Relaxed structures: SnGeTe2

Biaxial strain was applied to SnGeTe2 in the (0001) plane. Positive strain is tensile. Indices refer to the conventional cell of the ordered crystal (R-3m). On the cubic axes of the simpler crystal in which Ge and Sn aren't told apart, (0001) is of the type {111}. The atoms and the rest of the lattice relaxed, so that the only stress is the imposed one.

SnGeTe2 (R-3m), +1.2% biaxial strain in the (0001) plane, relaxed in PBEsol (VASP):
{"group": "C2/m", "cell": {"a": 7.548, "b": 4.362, "c": 7.42, "beta": 109.85}, "sites": [["Ge", "2b", 0, 0.5, 0], ["Sn", "2c", 0, 0, 0.5], ["Te", "4i", 0.2438, 0, 0.2315]]}

SnGeTe2 (R-3m), +2.4% biaxial strain in the (0001) plane, relaxed in PBEsol (VASP):
{"group": "C2/m", "cell": {"a": 7.637, "b": 4.414, "c": 7.354, "beta": 110.28}, "sites": [["Ge", "2b", 0, 0.5, 0], ["Sn", "2c", 0, 0, 0.5], ["Te", "4i", 0.2439, 0, 0.2318]]}

SnGeTe2 (R-3m), +3.6% biaxial strain in the (0001) plane, relaxed in PBEsol (VASP):
{"group": "C2/m", "cell": {"a": 7.727, "b": 4.466, "c": 7.27, "beta": 110.75}, "sites": [["Ge", "2b", 0, 0.5, 0], ["Sn", "2c", 0, 0, 0.5], ["Te", "4i", 0.2441, 0, 0.2322]]}

SnGeTe2 (R-3m), +3.6% biaxial strain in the (0001) plane, other dimensions held, relaxed in PBEsol (VASP):
{"group": "C2/m", "cell": {"a": 7.727, "b": 4.466, "c": 7.512, "beta": 110.15}, "sites": [["Ge", "2b", 0, 0.5, 0], ["Sn", "2c", 0, 0, 0.5], ["Te", "4i", 0.2439, 0, 0.2318]]}
